Relaxed structures: CuIn2Sn2

A uniaxial stress strained CuIn2Sn2 along [010]. Positive strain is tensile. Indices refer to the conventional cell of the ordered crystal (C2/c). The atoms and the rest of the lattice relaxed, so that the only stress is the imposed one.

CuIn2Sn2 (C2/c), relaxed in PBEsol (Quantum ESPRESSO) (doubtful):
{"group": "C2/c", "cell": {"a": 6.222, "b": 11.794, "c": 6.213, "beta": 90.71}, "sites": [["Cu", "4e", 0, 0.2515, 0.75], ["In", "8f", 0.1804, 0.378, 0.4313], ["Sn", "8f", 0.1814, 0.1225, 0.0662]]}

CuIn2Sn2 (C2/c), -1.5% uniaxial strain along [010], relaxed in PBEsol (Quantum ESPRESSO) (doubtful):
{"group": "C2/c", "cell": {"a": 6.231, "b": 11.621, "c": 6.233, "beta": 90.84}, "sites": [["Cu", "4e", 0, 0.2514, 0.75], ["In", "8f", 0.1778, 0.3777, 0.43], ["Sn", "8f", 0.1787, 0.1226, 0.0684]]}

CuIn2Sn2 (C2/c), -3% uniaxial strain along [010], relaxed in PBEsol (Quantum ESPRESSO) (doubtful):
{"group": "C2/c", "cell": {"a": 6.319, "b": 11.444, "c": 6.257, "beta": 92.58}, "sites": [["Cu", "4e", 0, 0.2508, 0.75], ["In", "8f", 0.1745, 0.3767, 0.429], ["Sn", "8f", 0.1727, 0.1235, 0.0739]]}

CuIn2Sn2 (C2/c), -4.5% uniaxial strain along [010], relaxed in PBEsol (Quantum ESPRESSO) (doubtful):
{"group": "C2/c", "cell": {"a": 6.362, "b": 11.267, "c": 6.297, "beta": 93.12}, "sites": [["Cu", "4e", 0, 0.2499, 0.75], ["In", "8f", 0.1707, 0.3765, 0.429], ["Sn", "8f", 0.1691, 0.1243, 0.077]]}

CuIn2Sn2 (C2/c), -4.5% uniaxial strain along [010], other dimensions held, relaxed in PBEsol (Quantum ESPRESSO) (doubtful):
{"group": "C2/c", "cell": {"a": 6.223, "b": 11.267, "c": 6.214, "beta": 90.7}, "sites": [["Cu", "4e", 0, 0.2509, 0.75], ["In", "8f", 0.172, 0.3773, 0.4269], ["Sn", "8f", 0.1725, 0.1229, 0.073]]}
